TaMnGaC (P-6m2)

This crystal was derived from VMnGaC (P-6m2) by replacing V by Ta.

GPAW relaxed the cell in PBEsol, with GPAW's PBE PAW data sets, plane waves to 550 eV, Gaussian smearing of 0.1 eV. That geometry also served for TASK (VASP). A copy was also relaxed with the machine-learned potential PET-OMat-S and r2SCAN (VASP).

Computing times, on virtual CPUs of a shared AMD EPYC server
Method | k-points | One run
PBEsol (GPAW) | 16×16×3 | 2.8 min on 8 CPUs
TASK (VASP) | 16×16×3 | not given
r2SCAN (VASP) | 16×16×3 | not given
PET-OMat-S | n/a | 1 s on 1 CPU
PBEsol+DMFT (w2dynamics) | 20×20×4 | not given
One run is the wall time to compute the 8-atom cell from scratch, at fixed geometry with those k-points, plus any analysis of its bands, orbitals and charges, which differs between methods. DMFT's k-points and times are for primitive cells, which can have fewer atoms, and one run covers its bands and all the iterations of its loop.

The formation energy's elemental references include diamond-cubic C and antiferromagnetic fcc Mn. TASK is a meta-GGA for band gaps, whose exchange depends strongly on the kinetic energy density, with LDA correlation. The density of states is a broadened average over interpolated bands, and can be 20% or more from the value at the Fermi level itself. The spins were started parallel, and another order may lie lower.

The crystal is hexagonal (P-6m2). Its primitive cell in extended XYZ format, in Å:
8
Lattice="3.0263 0 0 -1.5132 2.6209 0 0 0 12.5524" pbc="T T T"
C 1.513 0.874 2.772
C 1.513 0.874 9.781
Ta 0 0 4.091
Ta 0 0 8.461
Mn 0 1.747 1.983
Mn 0 1.747 10.569
Ga 0 0 0
Ga 0 1.747 6.276

Property | Method and value
Formation energy (eV/atom) | PBEsol gives −0.335, PET-OMat-S gives −0.326
Spin moment per atom (μB) | PBEsol gives 0.16, TASK gives 0.68, r2SCAN gives 0.76
Volume per atom (Å³) | PBEsol gives 12.44, PET-OMat-S gives 12.84
Bulk modulus (GPa) | PET-OMat-S gives 159
Density of states at E_F (states/eV per atom) | PBEsol gives 0.63, TASK gives 0.46, r2SCAN gives 0.23

It has no band gap in PBEsol, and the states at the Fermi level are mainly Mn d. Dynamical mean-field theory (PBEsol+DMFT in w2dynamics; U = 6 eV and J = 0.76 eV on Mn d) describes the paramagnet at 600 K. Such results depend on U and J. The paramagnet is a Fermi liquid. It has a mass enhancement of 1.7 and no large unscreened d moment.

At 0 K, PET-OMat-S finds no imaginary vibration in a supercell of 32 atoms.